Relaxed structures: Ga3AlN4

The amount of Zn in Ga3AlN4 was varied, by putting it in place of one Ga atom (site 1 of 6) in cells of 32 and 16 atoms. In each cell the atoms and the lattice relaxed.

Ga3AlN4 (Cm), relaxed in r2SCAN (VASP):
{"group": "Cm", "cell": {"a": 21.294, "b": 3.167, "c": 5.485, "beta": 104.93}, "sites": [["Al", "2a", 0.3755, 0, 0.7075], ["Al", "2a", 0.4985, 0.5, 0.6669], ["Ga", "2a", 0.1238, 0, 0.4587], ["Ga", "2a", 0.124, 0.5, 0.9562], ["Ga", "2a", 0.2505, 0.5, 0.418], ["Ga", "2a", 0.2507, 0, 0.9165], ["Ga", "2a", 0.3754, 0.5, 0.2094], ["Ga", "2a", 0.499, 0, 0.1643], ["N", "2a", 0.0908, 0, 0.7585], ["N", "2a", 0.0937, 0.5, 0.2598], ["N", "2a", 0.2188, 0, 0.5524], ["N", "2a", 0.2193, 0.5, 0.0524], ["N", "2a", 0.3458, 0, 0.0044], ["N", "2a", 0.3461, 0.5, 0.5205], ["N", "2a", 0.4681, 0, 0.7937], ["N", "2a", 0.47, 0.5, 0.3108]]}

Ga3AlN4 (Cm), relaxed in PBEsol (VASP):
{"group": "Cm", "cell": {"a": 21.276, "b": 3.164, "c": 5.477, "beta": 104.91}, "sites": [["Al", "2a", 0.3753, 0, 0.0432], ["Al", "2a", 0.4985, 0.5, 0.3304], ["Ga", "2a", 0.124, 0, 0.7892], ["Ga", "2a", 0.1242, 0.5, 0.292], ["Ga", "2a", 0.2504, 0.5, 0.0829], ["Ga", "2a", 0.2506, 0, 0.5843], ["Ga", "2a", 0.3753, 0.5, 0.5414], ["Ga", "2a", 0.4992, 0, 0.8342], ["N", "2a", 0.0912, 0, 0.4236], ["N", "2a", 0.0938, 0.5, 0.9277], ["N", "2a", 0.2189, 0, 0.8851], ["N", "2a", 0.2193, 0.5, 0.3861], ["N", "2a", 0.3455, 0, 0.6855], ["N", "2a", 0.3458, 0.5, 0.1723], ["N", "2a", 0.4681, 0, 0.1417], ["N", "2a", 0.4699, 0.5, 0.6305]]}

Zn substituting for Ga (site 1 of 6) in Ga3AlN4 (Cm), 8.33% Zn, relaxed in r2SCAN (VASP):
32
Lattice="-1.4105 3.1636 5.2954 1.4106 3.1635 -5.2954 -9.2845 -1.582 -5.3001" pbc="T T T"
Al -8.302 1.582 -8.834
N -5.262 1.586 -8.053
N -8.204 1.582 -6.942
Ga -6.328 1.581 -6.412
Ga -9.036 0 -6.165
Ga -9.032 3.167 -6.163
N -3.204 1.58 -5.574
N -5.974 -0.001 -5.322
N -5.981 3.162 -5.33
Ga -4.079 3.161 -4.854
N -8.883 0.005 -4.202
N -8.877 3.161 -4.199
N -0.833 3.164 -4.056
Al -7.035 0.001 -3.75
Al -7.024 3.162 -3.747
Al -9.713 1.584 -3.532
N -3.898 -0.003 -2.927
N -3.954 3.162 -2.939
N -6.668 1.576 -2.757
Zn -2.031 3.165 -2.449
Ga -4.776 1.583 -2.221
Ga -4.778 4.738 -2.221
N -9.607 1.584 -1.647
N -1.621 1.55 -1.351
N -1.618 4.779 -1.35
Ga -7.734 1.58 -1.116
N -4.614 1.579 -0.278
Ga -2.723 1.581 0.231
Ga -2.723 4.749 0.23
Ga -5.484 3.161 0.437
N -2.28 3.165 1.28
Ga -3.421 3.164 2.864

Zn substituting for Ga (site 1 of 6) in Ga3AlN4 (Cm), 8.33% Zn, relaxed in PBEsol (VASP):
32
Lattice="-1.4086 3.16 5.288 1.4085 3.1597 -5.2878 -9.2773 -1.58 -5.2942" pbc="T T T"
Al -8.298 1.579 -8.825
N -5.256 1.585 -8.035
N -8.197 1.579 -6.928
Ga -6.324 1.58 -6.401
Ga -9.031 -0.002 -6.161
Ga -9.027 3.162 -6.159
N -3.202 1.581 -5.566
N -5.963 0 -5.319
N -5.97 3.16 -5.327
Ga -4.075 3.159 -4.847
N -8.876 0.004 -4.205
N -8.869 3.156 -4.202
N -0.842 3.159 -4.051
Al -7.027 0.002 -3.745
Al -7.015 3.158 -3.742
Al -9.707 1.581 -3.531
N -3.896 -0.001 -2.922
N -3.951 3.16 -2.935
N -6.659 1.575 -2.746
Zn -2.033 3.161 -2.446
Ga -4.771 1.584 -2.216
Ga -4.774 4.735 -2.217
N -9.597 1.581 -1.641
N -1.621 1.548 -1.351
N -1.618 4.772 -1.35
Ga -7.728 1.58 -1.113
N -4.61 1.579 -0.277
Ga -2.723 1.577 0.228
Ga -2.723 4.743 0.227
Ga -5.477 3.16 0.437
N -2.285 3.16 1.275
Ga -3.42 3.159 2.858

Zn substituting for Ga (site 1 of 6) in Ga3AlN4 (Cm), 16.7% Zn, relaxed in r2SCAN (VASP):
16
Lattice="0 3.1613 0 -1.4133 0 5.3078 9.2883 -1.5806 5.3087" pbc="T T T"
N 0.414 1.581 1.099
Al 2.264 1.581 1.559
Al -0.426 0 1.763
N 2.605 0 2.554
Ga 4.511 0 3.09
N -0.327 0 3.658
Ga 1.548 0 4.197
Ga -1.157 1.581 4.443
N 4.669 0 5.033
N 1.892 1.581 5.281
Ga 6.563 0 5.545
Ga 3.801 1.581 5.757
N 7.041 1.581 6.551
N 3.912 1.581 7.673
Zn 5.848 1.581 8.162
N 6.263 0 9.277

Zn substituting for Ga (site 1 of 6) in Ga3AlN4 (Cm), 16.7% Zn, relaxed in PBEsol (VASP):
16
Lattice="0 3.1581 0 -1.4103 0 5.2993 9.2797 -1.579 5.3031" pbc="T T T"
N 0.413 1.579 1.093
Al 2.266 1.579 1.555
Al -0.427 0 1.761
N 2.608 0 2.555
Ga 4.509 0 3.087
N -0.324 0 3.66
Ga 1.549 0 4.19
Ga -1.158 1.579 4.435
N 4.666 0 5.025
N 1.899 1.579 5.267
Ga 6.554 0 5.54
Ga 3.801 1.579 5.747
N 7.025 1.579 6.545
N 3.911 1.579 7.661
Zn 5.84 1.579 8.155
N 6.257 0 9.265
